Computed properties of MgMnIn4S8 (R3m)

The starting structure is a calculated one from the Alexandria database (agm004920041).

Method
PBEsol: plane-wave DFT (GPAW), gave the structure
PET-OMat-S: machine-learned potential, relaxed for itself
r2SCAN: meta-GGA DFT (VASP), at the PBEsol geometry

Computing times, on virtual CPUs of a shared AMD EPYC server
Method | k-points | One run
PBEsol (GPAW) | 5×5×5 | 3.3 min on 8 CPUs
r2SCAN (VASP) | 5×5×5 | not given
SCAN+rVV10 (VASP) | 5×5×5 | not given
HSE06 (VASP) | 3×3×3 | not given
PET-OMat-S | n/a | under 1 s on 1 CPU
PBEsol+DMFT (w2dynamics) | 6×6×6 | not given
One run is the wall time to compute the 14-atom cell from scratch, at fixed geometry with those k-points, plus any analysis of its bands, orbitals and charges, which differs between methods. DMFT's k-points and times are for primitive cells, which can have fewer atoms, and one run covers its bands and all the iterations of its loop.

The formation energy's elemental references include antiferromagnetic fcc Mn and the S8 molecule. The density of states is a broadened average over interpolated bands, and can be 20% or more from the value at the Fermi level itself. The spins were started parallel, and another order may lie lower.

Structure
The crystal is trigonal (R3m). Its primitive cell in extended XYZ format, in Å:
14
Lattice="3.8026 2.1955 6.1171 -3.8026 2.1955 6.1171 0 -4.3909 6.1171" pbc="T T T"
Mg 0 0 18.35
S 0 0 2.473
S 0 0 11.45
S 1.717 -0.991 8.501
S 0 1.983 8.501
S -1.717 -0.991 8.501
S -1.768 1.021 5.438
S 0 -2.042 5.438
S 1.768 1.021 5.438
Mn 0 0 6.898
In 0 0 13.978
In -1.945 1.123 10.057
In 0 -2.246 10.057
In 1.945 1.123 10.057

Stability
At 0 K, PET-OMat-S finds no imaginary vibration at the zone centre.

Properties
Property | Method and value
Band gap (eV) | PBEsol gives 0.00, r2SCAN gives 0.22
Formation energy (eV/atom) | PBEsol gives −0.708, PET-OMat-S gives −0.690
Spin moment per atom (μB) | PBEsol gives 0.35, r2SCAN gives 0.36
Volume per atom (Å³) | PBEsol gives 21.89, PET-OMat-S gives 22.87
Bulk modulus (GPa) | PET-OMat-S gives 63
Density of states within 0.4 eV of E_F (states/eV per atom) | PBEsol gives 0.12

It has no band gap in PBEsol, and the states at the Fermi level are mainly Mn d and S p. In Quantum ESPRESSO, PBEsol converged to another spin state. Dynamical mean-field theory (PBEsol+DMFT in w2dynamics; U = 6 eV and J = 0.76 eV on Mn d; a static U of 3 eV on S p) describes the paramagnet at 600 K. Such results depend on U and J, and a gap is typically 0.6 eV off. The paramagnet is an insulator, whose states are 23% Mn d just below the gap and 47% just above. It has a gap of about 0.9 eV and unscreened d moments of up to 4.5 μB.